Relaxed structures: BeCl2

Sheets with different numbers of (0001) layers were taken from layered BeCl2, stacked as in the bulk. Each sheet stands free in vacuum, and its atoms and in-plane lattice relaxed.

BeCl2 (P-3m1), relaxed in r2SCAN+D4 (VASP):
{"group": "P-3m1", "cell": {"a": 3.245, "c": 5.761}, "sites": [["Be", "1a", 0, 0, 0], ["Cl", "2d", "1/3", "2/3", 0.2175]]}

A sheet of BeCl2 (P-3m1), 1 layer, relaxed in r2SCAN+D3(BJ) (VASP):
3
Lattice="3.242 0 0 -1.621 2.8076 0 0 0 15.5158" pbc="T T F"
Cl 1.621 0.936 6.503
Be 0 0 7.758
Cl 0 1.872 9.013

A sheet of BeCl2 (P-3m1), 1 layer, relaxed in rev-vdW-DF2 (VASP):
3
Lattice="3.246 0 0 -1.623 2.8111 0 0 0 15.5158" pbc="T T F"
Cl 1.623 0.937 6.497
Be 0 0 7.758
Cl 0 1.874 9.019

A sheet of BeCl2 (P-3m1), 1 layer, relaxed in r2SCAN+D4 (VASP):
3
Lattice="3.2464 0 0 -1.6232 2.8115 0 0 0 15.5158" pbc="T T F"
Cl 1.623 0.937 6.504
Be 0 0 7.758
Cl 0 1.874 9.012

A sheet of BeCl2 (P-3m1), 2 layers, relaxed in r2SCAN+D3(BJ) (VASP) (doubtful):
6
Lattice="3.2404 0 0 -1.6202 2.8063 0 0 0 21.1877" pbc="T T F"
Cl 1.62 0.935 6.471
Be 0 0 7.726
Cl 0 1.871 8.98
Cl 1.62 0.935 12.208
Be 0 0 13.461
Cl 0 1.871 14.717

A sheet of BeCl2 (P-3m1), 2 layers, relaxed in rev-vdW-DF2 (VASP):
6
Lattice="3.2467 0 0 -1.6233 2.8117 0 0 0 21.1877" pbc="T T F"
Cl 1.623 0.937 6.48
Be 0 0 7.741
Cl 0 1.874 9.002
Cl 1.623 0.937 12.185
Be 0 0 13.447
Cl 0 1.874 14.707

A sheet of BeCl2 (P-3m1), 2 layers, relaxed in r2SCAN+D4 (VASP):
6
Lattice="3.2457 0 0 -1.6229 2.8109 0 0 0 21.1877" pbc="T T F"
Cl 1.623 0.937 6.444
Be 0 0 7.699
Cl 0 1.874 8.952
Cl 1.623 0.937 12.236
Be 0 0 13.489
Cl 0 1.874 14.743

A sheet of BeCl2 (P-3m1), 3 layers, relaxed in r2SCAN+D3(BJ) (VASP) (doubtful):
9
Lattice="3.2399 0 0 -1.6199 2.8058 0 0 0 26.8595" pbc="T T F"
Cl 1.62 0.935 6.445
Be 0 0 7.7
Cl 0 1.871 8.954
Cl 1.62 0.935 12.177
Be 0 0 13.43
Cl 0 1.871 14.683
Cl 1.62 0.935 17.905
Be 0 0 19.159
Cl 0 1.871 20.415

A sheet of BeCl2 (P-3m1), 3 layers, relaxed in rev-vdW-DF2 (VASP):
9
Lattice="3.2466 0 0 -1.6233 2.8117 0 0 0 26.8595" pbc="T T F"
Cl 1.623 0.937 6.449
Be 0 0 7.71
Cl 0 1.874 8.971
Cl 1.623 0.937 12.168
Be 0 0 13.43
Cl 0 1.874 14.691
Cl 1.623 0.937 17.888
Be 0 0 19.15
Cl 0 1.874 20.411

A sheet of BeCl2 (P-3m1), 3 layers, relaxed in r2SCAN+D4 (VASP):
9
Lattice="3.2464 0 0 -1.6232 2.8115 0 0 0 26.8595" pbc="T T F"
Cl 1.623 0.937 6.423
Be 0 0 7.677
Cl 0 1.874 8.93
Cl 1.623 0.937 12.177
Be 0 0 13.43
Cl 0 1.874 14.682
Cl 1.623 0.937 17.93
Be 0 0 19.183
Cl 0 1.874 20.437
